Relaxed structures: Sn2P3O10

In Sn2P3O10, every P atom was replaced by N, As or Sb. Each began in the structure of Sn2P3O10, and the atoms and the lattice relaxed within its symmetry.

Sn2N3O10 (Cm), unstable to distortion according to a learned potential, relaxed in PBEsol (VASP):
{"group": "Cm", "cell": {"a": 6.253, "b": 14.912, "c": 4.784, "beta": 109.5}, "sites": [["N", "2a", 0.1768, 0.5, 0.3972], ["N", "4b", 0.2694, 0.1802, 0.5359], ["O", "2a", 0.102, 0, 0.0003], ["O", "2a", 0.2254, 0.5, 0.156], ["O", "4b", 0.1015, 0.1312, 0.5423], ["O", "4b", 0.1561, 0.4263, 0.5119], ["O", "4b", 0.2841, 0.196, 0.2809], ["O", "4b", 0.4087, 0.21, 0.7657], ["Sn", "4b", 0.4517, 0.3822, 0.9906]]}

Sn2As3O10 (Cm), unstable to distortion according to a learned potential, relaxed in PBEsol (VASP):
{"group": "Cm", "cell": {"a": 5.516, "b": 14.956, "c": 5.069, "beta": 96.78}, "sites": [["As", "2a", 0.0447, 0.5, 0.2332], ["As", "4b", 0.4094, 0.1653, 0.5484], ["O", "2a", 0.2373, 0, 0.1699], ["O", "2a", 0.2489, 0.5, 0.007], ["O", "4b", 0.1041, 0.2716, 0.7613], ["O", "4b", 0.1378, 0.4075, 0.4395], ["O", "4b", 0.2255, 0.0974, 0.7033], ["O", "4b", 0.2827, 0.2138, 0.2585], ["Sn", "4b", 0.4988, 0.3553, 0.988]]}

Sn2Sb3O10 (C2/m), unstable to distortion according to a learned potential, relaxed in PBEsol (VASP):
{"group": "C2/m", "cell": {"a": 5.465, "b": 14.585, "c": 5.08, "beta": 95.49}, "sites": [["O", "4i", 0.1969, 0.5, 0.2003], ["O", "8j", 0.1483, 0.2919, 0.2794], ["O", "8j", 0.1896, 0.099, 0.2025], ["Sb", "2a", 0, 0, 0], ["Sb", "4h", 0, 0.1851, 0.5], ["Sn", "4g", 0, 0.3843, 0]]}

Sn2As3O10 (Cm), held on the lattice of Sn2P3O10, relaxed in r2SCAN (VASP):
{"group": "Cm", "cell": {"a": 5.616, "b": 14.586, "c": 4.836, "beta": 99.72}, "sites": [["As", "2a", 0.0365, 0.5, 0.2161], ["As", "4b", 0.4166, 0.1625, 0.5537], ["O", "2a", 0.2198, 0.5, 0.9788], ["O", "2a", 0.2334, 0, 0.1787], ["O", "4b", 0.1037, 0.2706, 0.7749], ["O", "4b", 0.1374, 0.407, 0.4355], ["O", "4b", 0.2373, 0.0958, 0.7101], ["O", "4b", 0.2832, 0.2158, 0.2588], ["Sn", "4b", 0.0006, 0.1437, 0.9842]]}

Sn2As3O10 (Cm), held on the lattice of Sn2P3O10, relaxed in PBEsol (VASP):
{"group": "Cm", "cell": {"a": 5.495, "b": 14.602, "c": 4.832, "beta": 98.63}, "sites": [["As", "2a", 0.0328, 0.5, 0.2105], ["As", "4b", 0.4158, 0.1641, 0.5539], ["O", "2a", 0.2217, 0, 0.1832], ["O", "2a", 0.2257, 0.5, 0.9693], ["O", "4b", 0.1153, 0.2707, 0.775], ["O", "4b", 0.1424, 0.4062, 0.426], ["O", "4b", 0.2374, 0.0944, 0.7159], ["O", "4b", 0.2818, 0.2185, 0.259], ["Sn", "4b", 0.4908, 0.3563, 0.9928]]}
